Relaxed structures: In7As5Sb2

In In7As5Sb2, one Sb atom in 4 was replaced by S, Se or Sn. All runs used one cell of 28 atoms, in which the atoms and the lattice relaxed.

In7As5Sb2 (C2/m), relaxed in PBEsol:
{"group": "C2/m", "cell": {"a": 7.021, "b": 28.84, "c": 4.042, "beta": 124.93}, "sites": [["As", "2a", 0, 0, 0], ["As", "4g", 0, 0.1417, 0], ["As", "4g", 0, 0.2803, 0], ["In", "2d", 0, 0.5, 0.5], ["In", "4h", 0, 0.0702, 0.5], ["In", "4h", 0, 0.2102, 0.5], ["In", "4h", 0, 0.3458, 0.5], ["Sb", "4g", 0, 0.4241, 0]]}

In7As5Sb2 (C2/m), relaxed in r2SCAN:
{"group": "C2/m", "cell": {"a": 7.093, "b": 28.967, "c": 4.076, "beta": 125.07}, "sites": [["As", "2a", 0, 0, 0], ["As", "4g", 0, 0.1427, 0], ["As", "4g", 0, 0.2812, 0], ["In", "2d", 0, 0.5, 0.5], ["In", "4h", 0, 0.0708, 0.5], ["In", "4h", 0, 0.2109, 0.5], ["In", "4h", 0, 0.3463, 0.5], ["Sb", "4g", 0, 0.4249, 0]]}

In7As5Sb2 (C2/m), relaxed in HSE03:
{"group": "C2/m", "cell": {"a": 7.076, "b": 29.066, "c": 4.064, "beta": 124.94}, "sites": [["As", "2a", 0, 0, 0], ["As", "4g", 0, 0.142, 0], ["As", "4g", 0, 0.2806, 0], ["In", "2d", 0, 0.5, 0.5], ["In", "4h", 0, 0.0704, 0.5], ["In", "4h", 0, 0.2102, 0.5], ["In", "4h", 0, 0.3454, 0.5], ["Sb", "4g", 0, 0.4243, 0]]}

In7As5Sb2 (C2/m), relaxed in HSE06:
{"group": "C2/m", "cell": {"a": 7.064, "b": 29.035, "c": 4.054, "beta": 124.94}, "sites": [["As", "2a", 0, 0, 0], ["As", "4g", 0, 0.1419, 0], ["As", "4g", 0, 0.2805, 0], ["In", "2d", 0, 0.5, 0.5], ["In", "4h", 0, 0.0703, 0.5], ["In", "4h", 0, 0.2101, 0.5], ["In", "4h", 0, 0.3453, 0.5], ["Sb", "4g", 0, 0.4243, 0]]}

S substituting for Sb in In7As5Sb2 (C2/m), 1 in 4, relaxed in PBEsol:
28
Lattice="-4.0313 5.727 0 -4.0142 -5.715 0 2.0071 2.8575 14.3228" pbc="T T T"
In -6.034 0.021 2.01
In -2.011 -0.009 2.01
Sb -2.016 2.864 2.053
Sb -2.007 -2.857 2.165
As 0 0 4.042
As -4.023 0.006 4.115
In -3.998 -2.862 4.387
In -4.047 2.874 4.387
In -6.057 0.014 6.062
In -1.988 -0.002 6.062
As -2.016 2.864 6.241
As -2.007 -2.857 6.312
As 0 0 8.056
As -4.023 0.006 8.154
In -0.005 2.835 8.301
In -4.027 2.892 8.301
In -2.043 0 10.014
In -1.988 5.727 10.014
As -2.007 -2.857 10.318
As -2.016 2.864 10.301
S -4.023 0.006 12.223
Sb 0 0 12.153
In -4.032 2.721 12.287
In 0.001 3.006 12.287
In -2.078 0.001 14.183
In -1.953 5.726 14.183
As -2.007 -2.857 14.273
As -2.016 2.864 14.27

S substituting for Sb in In7As5Sb2 (C2/m), 1 in 4, relaxed in r2SCAN:
28
Lattice="-4.054 5.767 0 -4.0479 -5.7628 0 2.024 2.8814 14.4213" pbc="T T T"
In -6.089 0.015 2.032
In -2.013 -0.011 2.032
Sb -2.027 2.884 2.033
Sb -2.024 -2.881 2.199
As 0 0 4.091
As -4.051 0.002 4.17
In -4.028 -2.889 4.418
In -4.074 2.893 4.418
In -6.098 0.009 6.107
In -2.004 -0.005 6.107
As -2.027 2.884 6.263
As -2.024 -2.881 6.351
As 0 0 8.111
As -4.051 0.002 8.248
In -4.057 2.909 8.346
In 0.003 2.858 8.346
In -2.04 -0.004 10.074
In -2.014 5.771 10.074
As -2.024 -2.881 10.383
As -2.027 2.884 10.353
Sb 0 0 12.25
S -4.051 0.002 12.33
In -4.057 2.743 12.363
In 0.003 3.024 12.363
In -2.093 -0.001 14.278
In -1.961 5.768 14.278
As -2.024 -2.881 14.362
As -2.027 2.884 14.361

S substituting for Sb in In7As5Sb2 (C2/m), 1 in 4, relaxed in HSE06:
28
Lattice="-4.0363 5.7488 0 -4.0324 -5.7461 0 2.0162 2.873 14.4682" pbc="T T T"
In -6.067 0.018 2.011
In -2.002 -0.015 2.011
Sb -2.018 2.874 2.02
Sb -2.016 -2.873 2.274
As 0 0 4.075
As -4.034 0.001 4.164
In -4.007 -2.883 4.478
In -4.062 2.886 4.478
In -6.071 0.011 6.099
In -1.997 -0.008 6.099
As -2.018 2.874 6.289
As -2.016 -2.873 6.412
As 0 0 8.107
As -4.034 0.001 8.271
In 0.008 2.847 8.405
In -4.045 2.901 8.405
In -2.017 -0.008 10.076
In -2.019 5.757 10.076
As -2.016 -2.873 10.445
As -2.018 2.874 10.4
Sb 0 0 12.289
S -4.034 0.001 12.372
In -4.038 2.726 12.408
In 0.002 3.023 12.408
In -2.1 -0.002 14.297
In -1.937 5.751 14.297
As -2.016 -2.873 14.412
As -2.018 2.874 14.413

Se substituting for Sb in In7As5Sb2 (C2/m), 1 in 4, relaxed in PBEsol:
28
Lattice="-4.0446 5.7432 0 -4.0256 -5.7299 0 2.0128 2.8649 14.3456" pbc="T T T"
In -6.056 0.019 2.008
In -2.014 -0.006 2.008
Sb -2.022 2.872 2.084
Sb -2.013 -2.865 2.199
As -4.035 0.007 4.107
As 0 0 4.053
In -4.024 -2.868 4.407
In -4.046 2.881 4.407
In -6.065 0.015 6.057
In -2.005 -0.001 6.057
As -2.013 -2.865 6.316
As -2.022 2.872 6.268
As 0 0 8.046
As -4.035 0.007 8.132
In -0.001 2.85 8.317
In -4.043 2.893 8.317
In -2.033 0.001 9.99
In -2.012 5.742 9.99
As -2.013 -2.865 10.319
As -2.022 2.872 10.301
Se -4.035 0.007 12.21
Sb 0 0 12.169
In -4.043 2.791 12.312
In -0.002 2.952 12.312
As -2.013 -2.865 14.303
In -2.039 0.002 14.265
As -2.022 2.872 14.307
In -2.005 5.742 14.265

Se substituting for Sb in In7As5Sb2 (C2/m), 1 in 4, relaxed in r2SCAN:
28
Lattice="-4.066 5.7849 0 -4.0595 -5.7804 0 2.0298 2.8902 14.4358" pbc="T T T"
In -6.106 0.012 2.034
In -2.019 -0.007 2.034
Sb -2.033 2.892 2.064
Sb -2.03 -2.89 2.214
As 0 0 4.099
As -4.063 0.002 4.163
In -4.05 -2.897 4.429
In -4.075 2.901 4.429
In -6.108 0.009 6.105
In -2.018 -0.004 6.105
As -2.03 -2.89 6.348
As -2.033 2.892 6.279
As 0 0 8.107
As -4.063 0.002 8.219
In -4.071 2.911 8.354
In 0.005 2.874 8.354
In -2.038 -0.003 10.055
In -2.028 5.788 10.055
As -2.033 2.892 10.343
As -2.03 -2.89 10.375
Se -4.063 0.002 12.302
Sb 0 0 12.26
In -4.068 2.812 12.381
In 0.002 2.972 12.381
As -2.03 -2.89 14.386
In -2.053 -0.001 14.354
As -2.033 2.892 14.388
In -2.013 5.786 14.354

Se substituting for Sb in In7As5Sb2 (C2/m), 1 in 4, relaxed in HSE06:
28
Lattice="-4.0494 5.7701 0 -4.0418 -5.7648 0 2.0209 2.8824 14.4649" pbc="T T T"
In -6.082 0.014 2.019
In -2.009 -0.008 2.019
Sb -2.025 2.885 2.048
Sb -2.021 -2.882 2.266
As 0 0 4.082
As -4.046 0.003 4.156
In -4.028 -2.891 4.475
In -4.063 2.896 4.475
In -6.082 0.011 6.096
In -2.009 -0.006 6.096
As -2.025 2.885 6.297
As -2.021 -2.882 6.394
As 0 0 8.101
As -4.046 0.003 8.227
In -4.057 2.905 8.4
In 0.008 2.865 8.4
In -2.027 -0.005 10.052
In -2.023 5.776 10.052
As -2.021 -2.882 10.42
As -2.025 2.885 10.376
Se -4.046 0.003 12.314
Sb 0 0 12.279
In -4.051 2.799 12.414
In 0.002 2.971 12.414
As -2.021 -2.882 14.421
In -2.052 -0.001 14.36
As -2.025 2.885 14.422
In -1.997 5.771 14.36

Sn substituting for Sb in In7As5Sb2 (C2/m), 1 in 4, relaxed in PBEsol:
28
Lattice="-4.025 5.7619 0 -4.0138 -5.7541 0 2.0069 2.877 14.5019" pbc="T T T"
In -3.999 -2.872 0.039
In -4.04 2.879 0.039
In -6.034 0.007 2.033
In -2.005 0.001 2.033
Sb -2.007 -2.877 2.213
Sb -2.013 2.881 2.226
As -4.019 0.004 4.085
As 0 0 4.104
In -4.018 -2.87 4.49
In -4.021 2.877 4.49
In -6.022 0.003 6.076
In -2.017 0.004 6.076
As -2.007 -2.877 6.381
As -2.013 2.881 6.394
As -4.019 0.004 8.12
As 0 0 8.121
In -4.024 2.886 8.409
In -0.001 2.876 8.409
In -1.988 0.005 9.988
In -2.037 5.757 9.988
As -2.007 -2.877 10.414
As -2.013 2.881 10.424
Sn -4.019 0.004 12.263
Sb 0 0 12.295
In -4.02 2.898 12.475
In -0.005 2.864 12.475
As -2.007 -2.877 14.483
As -2.013 2.881 14.483

Sn substituting for Sb in In7As5Sb2 (C2/m), 1 in 4, relaxed in r2SCAN:
28
Lattice="-4.0668 5.8073 0 -4.0592 -5.8021 0 2.0296 2.901 14.5442" pbc="T T T"
In -4.033 -2.897 0.049
In -4.093 2.902 0.049
In -6.093 0.007 2.063
In -2.033 -0.002 2.063
Sb -2.03 -2.901 2.196
Sb -2.033 2.904 2.196
As -4.063 0.003 4.132
As 0 0 4.153
In -4.063 -2.895 4.482
In -4.063 2.9 4.482
In -6.089 0.002 6.114
In -2.037 0.003 6.114
As -2.03 -2.901 6.37
As -2.033 2.904 6.384
As -4.063 0.003 8.173
As 0 0 8.179
In -4.066 2.909 8.405
In -0.001 2.898 8.405
In -2.006 0.005 10.034
In -2.061 5.803 10.034
As -2.03 -2.901 10.408
As -2.033 2.904 10.419
Sn -4.063 0.003 12.327
Sb 0 0 12.358
In -4.065 2.924 12.493
In -0.002 2.884 12.493
As -2.03 -2.901 14.527
As -2.033 2.904 14.518

Sn substituting for Sb in In7As5Sb2 (C2/m), 1 in 4, relaxed in HSE03:
28
Lattice="-4.0545 5.799 0 -4.0461 -5.7931 0 2.023 2.8966 14.6129" pbc="T T T"
In -4.009 -2.891 0.061
In -4.091 2.896 0.061
In -6.076 0.009 2.054
In -2.024 -0.004 2.054
Sb -2.023 -2.897 2.248
Sb -2.027 2.899 2.217
As -4.05 0.003 4.12
As 0 0 4.156
In -4.053 -2.888 4.534
In -4.048 2.894 4.534
In -6.064 0.004 6.112
In -2.037 0.001 6.112
As -2.023 -2.897 6.424
As -2.027 2.899 6.432
As -4.05 0.003 8.184
As 0 0 8.195
In -4.056 2.905 8.471
In 0.001 2.894 8.471
In -1.992 0.005 10.044
In -2.062 5.794 10.044
As -2.023 -2.897 10.489
As -2.027 2.899 10.493
Sn -4.05 0.003 12.341
Sb 0 0 12.411
In -4.051 2.924 12.57
In -0.004 2.875 12.57
As -2.023 -2.897 14.593
As -2.027 2.899 14.584

Sn substituting for Sb in In7As5Sb2 (C2/m), 1 in 4, relaxed in HSE06:
28
Lattice="-4.0452 5.7873 0 -4.0368 -5.7814 0 2.0184 2.8907 14.6027" pbc="T T T"
In -3.998 -2.884 0.064
In -4.084 2.89 0.064
In -6.061 0.01 2.05
In -2.021 -0.004 2.05
Sb -2.023 2.894 2.219
Sb -2.018 -2.891 2.25
As -4.041 0.003 4.113
As 0 0 4.153
In -4.044 -2.882 4.536
In -4.038 2.887 4.536
In -6.049 0.004 6.103
In -2.033 0.001 6.103
As -2.018 -2.891 6.422
As -2.023 2.894 6.433
As -4.041 0.003 8.172
As 0 0 8.188
In -4.046 2.899 8.468
In 0.001 2.888 8.468
In -1.988 0.005 10.03
In -2.058 5.782 10.03
As -2.018 -2.891 10.483
As -2.023 2.894 10.489
Sn -4.041 0.003 12.325
Sb 0 0 12.404
In -4.041 2.919 12.563
In -0.004 2.868 12.563
As -2.018 -2.891 14.582
As -2.023 2.894 14.572
